VCo2Pb (Fm-3m)

This crystal was derived from VCo2Si (Fm-3m) by replacing Si by Pb.

PBE: plane-wave DFT (GPAW), gave the structure
PET-OMat-S: machine-learned potential, relaxed for itself
r2SCAN: meta-GGA DFT (VASP), at the PBE geometry
LDA: plane-wave DFT (VASP), at the PBE geometry

Computing times, on virtual CPUs of a shared server
Method | k-points | One run
PBE (GPAW) | 11×11×11 | 2.3 min on 4 CPUs
LDA (VASP) | 11×11×11 | not given
r2SCAN (VASP) | 11×11×11 | not given
PET-OMat-S | n/a | under 1 s on 1 CPU
One run is the wall time to compute the 4-atom cell from scratch, at fixed geometry with those k-points, plus any analysis of its bands, orbitals and charges, which differs between methods.

The density of states is a broadened average over interpolated bands, and can be 20% or more from the value at the Fermi level itself. The Fermi velocity is from interpolated bands, which at times puts it 10 to 20% too low. The spins were started parallel, and another order may lie lower.

Property | PBE | PET-OMat-S | r2SCAN | LDA
Formation energy (eV/atom) | 0.275 | 0.294 | n/a | n/a
Spin moment per atom (μB) | 0.75 | n/a | 0.75 | 0.66
Volume per atom (Å³) | 14.36 | 14.43 | n/a | n/a
Bulk modulus (GPa) | n/a | 143 | n/a | n/a
Density of states at E_F (states/eV per atom) | 0.99 | n/a | 0.80 | 1.43
Mean Fermi velocity (10⁵ m/s) | 1.5 | n/a | 1.5 | 1.3

It has no band gap in PBE, and the states at the Fermi level are mainly V d and Co d.

At 0 K, PET-OMat-S finds no imaginary vibration in a supercell of 32 atoms. In PBE it is unstable against its elements.

The crystal is cubic (Fm-3m). Its primitive cell in POSCAR format:
VCo2Pb
1.0
0 3.0622 3.0622
3.0622 0 3.0622
3.0622 3.0622 0
Pb V Co
1 1 2
Direct
0.5 0.5 0.5
0 0 0
0.75 0.75 0.75
0.25 0.25 0.25